Relaxed structures: TiSi

Biaxial strain was applied to TiSi in the (001) plane. Positive strain is tensile. The atoms and the rest of the lattice relaxed, so that the only stress is the imposed one.

TiSi (Pnma), relaxed in r2SCAN+D3(BJ) (our DFT code):
{"group": "Pnma", "cell": {"a": 6.454, "b": 3.614, "c": 4.96}, "sites": [["Si", "4c", 0.0439, 0.25, 0.6448], ["Ti", "4c", 0.1759, 0.25, 0.1287]]}

TiSi (Pnma), -0.5% biaxial strain in the (001) plane, relaxed in r2SCAN+D3(BJ) (our DFT code):
{"group": "Pnma", "cell": {"a": 6.422, "b": 3.596, "c": 4.972}, "sites": [["Si", "4c", 0.0443, 0.25, 0.6445], ["Ti", "4c", 0.1749, 0.25, 0.128]]}

TiSi (Pnma), -0.5% biaxial strain in the (001) plane, relaxed in HSE06 (our DFT code):
{"group": "Pnma", "cell": {"a": 6.432, "b": 3.599, "c": 4.994}, "sites": [["Si", "4c", 0.0453, 0.25, 0.6451], ["Ti", "4c", 0.1735, 0.25, 0.127]]}

TiSi (Pnma), +0.5% biaxial strain in the (001) plane, relaxed in r2SCAN+D3(BJ) (our DFT code):
{"group": "Pnma", "cell": {"a": 6.487, "b": 3.632, "c": 4.948}, "sites": [["Si", "4c", 0.0435, 0.25, 0.6452], ["Ti", "4c", 0.1769, 0.25, 0.1293]]}

TiSi (Pnma), +0.5% biaxial strain in the (001) plane, relaxed in HSE06 (our DFT code):
{"group": "Pnma", "cell": {"a": 6.496, "b": 3.636, "c": 4.967}, "sites": [["Si", "4c", 0.0445, 0.25, 0.6459], ["Ti", "4c", 0.1755, 0.25, 0.1285]]}

TiSi (Pnma), +1% biaxial strain in the (001) plane, relaxed in r2SCAN+D3(BJ) (our DFT code):
{"group": "Pnma", "cell": {"a": 6.519, "b": 3.65, "c": 4.935}, "sites": [["Si", "4c", 0.0431, 0.25, 0.6456], ["Ti", "4c", 0.1778, 0.25, 0.1299]]}

TiSi (Pnma), +1% biaxial strain in the (001) plane, relaxed in HSE06 (our DFT code):
{"group": "Pnma", "cell": {"a": 6.528, "b": 3.654, "c": 4.953}, "sites": [["Si", "4c", 0.0439, 0.25, 0.6463], ["Ti", "4c", 0.1768, 0.25, 0.1294]]}

TiSi (Pnma), +1% biaxial strain in the (001) plane, relaxed in LDA (CP2K):
{"group": "Pnma", "cell": {"a": 6.485, "b": 3.614, "c": 4.901}, "sites": [["Si", "4c", 0.044, 0.25, 0.648], ["Ti", "4c", 0.1779, 0.25, 0.1304]]}

TiSi (Pnma), +1% biaxial strain in the (001) plane, other dimensions held, relaxed in r2SCAN+D3(BJ) (our DFT code):
{"group": "Pnma", "cell": {"a": 6.519, "b": 3.65, "c": 4.96}, "sites": [["Si", "4c", 0.0434, 0.25, 0.6452], ["Ti", "4c", 0.1772, 0.25, 0.1295]]}

TiSi (Pnma), +1% biaxial strain in the (001) plane, other dimensions held, relaxed in HSE06 (our DFT code):
{"group": "Pnma", "cell": {"a": 6.528, "b": 3.654, "c": 4.98}, "sites": [["Si", "4c", 0.0444, 0.25, 0.6459], ["Ti", "4c", 0.1758, 0.25, 0.1288]]}
